Relaxed structures: Ti2W

One point defect at a time was put into Ti2W: W vacancy; Ti-on-W antisite; B interstitial. The perfect cell has 27 atoms. Its lattice was held, and the atoms relaxed.

Ti2W (I4/mmm), relaxed in r2SCAN:
{"group": "I4/mmm", "cell": {"a": 3.225, "c": 9.554}, "sites": [["Ti", "4e", 0, 0, 0.3473], ["W", "2a", 0, 0, 0]]}

A neutral W vacancy in Ti2W (I4/mmm), 27-atom cell, relaxed in r2SCAN:
{"group": "I4/mmm", "cell": {"a": 9.676, "c": 9.554}, "sites": [["Ti", "4e", 0, 0, 0.3577], ["Ti", "16m", 0.1613, 0.1613, 0.1499], ["Ti", "16n", 0, 0.3321, 0.3456], ["W", "8h", 0.1704, 0.1704, 0.5], ["W", "8i", 0, 0.3354, 0]]}

A neutral W vacancy in Ti2W (I4/mmm), 27-atom cell, relaxed in PBEsol:
{"group": "I4/mmm", "cell": {"a": 9.576, "c": 9.456}, "sites": [["Ti", "4e", 0, 0, 0.3555], ["Ti", "16m", 0.1613, 0.1613, 0.1514], ["Ti", "16n", 0, 0.3317, 0.3434], ["W", "8h", 0.1707, 0.1707, 0.5], ["W", "8i", 0, 0.3362, 0]]}

A neutral Ti-on-W antisite in Ti2W (I4/mmm), 27-atom cell, relaxed in r2SCAN:
{"group": "I4/mmm", "cell": {"a": 9.676, "c": 9.554}, "sites": [["Ti", "2a", 0, 0, 0], ["Ti", "4e", 0, 0, 0.3444], ["Ti", "16m", 0.1743, 0.1743, 0.1533], ["Ti", "16n", 0, 0.3346, 0.3456], ["W", "8h", 0.1639, 0.1639, 0.5], ["W", "8i", 0, 0.3298, 0]]}

A neutral Ti-on-W antisite in Ti2W (I4/mmm), 27-atom cell, relaxed in PBEsol:
{"group": "I4/mmm", "cell": {"a": 9.576, "c": 9.456}, "sites": [["Ti", "2a", 0, 0, 0], ["Ti", "4e", 0, 0, 0.3436], ["Ti", "16m", 0.1731, 0.1731, 0.1551], ["Ti", "16n", 0, 0.3345, 0.3443], ["W", "8h", 0.1644, 0.1644, 0.5], ["W", "8i", 0, 0.33, 0]]}

A neutral B interstitial in Ti2W (I4/mmm), 27-atom cell, relaxed in r2SCAN:
{"group": "Imm2", "cell": {"a": 9.676, "b": 9.676, "c": 9.554}, "sites": [["B", "2a", 0, 0, 0.9993], ["Ti", "2b", 0, 0.5, 0.0241], ["Ti", "2b", 0, 0.5, 0.335], ["Ti", "4c", 0.1529, 0, 0.8244], ["Ti", "4c", 0.172, 0, 0.5127], ["Ti", "4d", 0, 0.1598, 0.3207], ["Ti", "4d", 0, 0.2142, 0.0061], ["Ti", "8e", 0.1601, 0.3417, 0.8076], ["Ti", "8e", 0.174, 0.3268, 0.5063], ["W", "2b", 0, 0.5, 0.6332], ["W", "4c", 0.1624, 0, 0.1539], ["W", "4d", 0, 0.1668, 0.6545], ["W", "8e", 0.1714, 0.3354, 0.1844]]}

A neutral B interstitial in Ti2W (I4/mmm), 27-atom cell, relaxed in PBEsol:
{"group": "Imm2", "cell": {"a": 9.576, "b": 9.576, "c": 9.456}, "sites": [["B", "2a", 0, 0, 0.9989], ["Ti", "2b", 0, 0.5, 0.0186], ["Ti", "2b", 0, 0.5, 0.3326], ["Ti", "4c", 0.155, 0, 0.8251], ["Ti", "4c", 0.1687, 0, 0.5098], ["Ti", "4d", 0, 0.1614, 0.3214], ["Ti", "4d", 0, 0.2149, 0.0041], ["Ti", "8e", 0.1629, 0.3405, 0.8109], ["Ti", "8e", 0.1727, 0.3275, 0.5068], ["W", "2b", 0, 0.5, 0.6397], ["W", "4c", 0.1629, 0, 0.1552], ["W", "4d", 0, 0.1666, 0.6577], ["W", "8e", 0.1711, 0.3368, 0.1805]]}
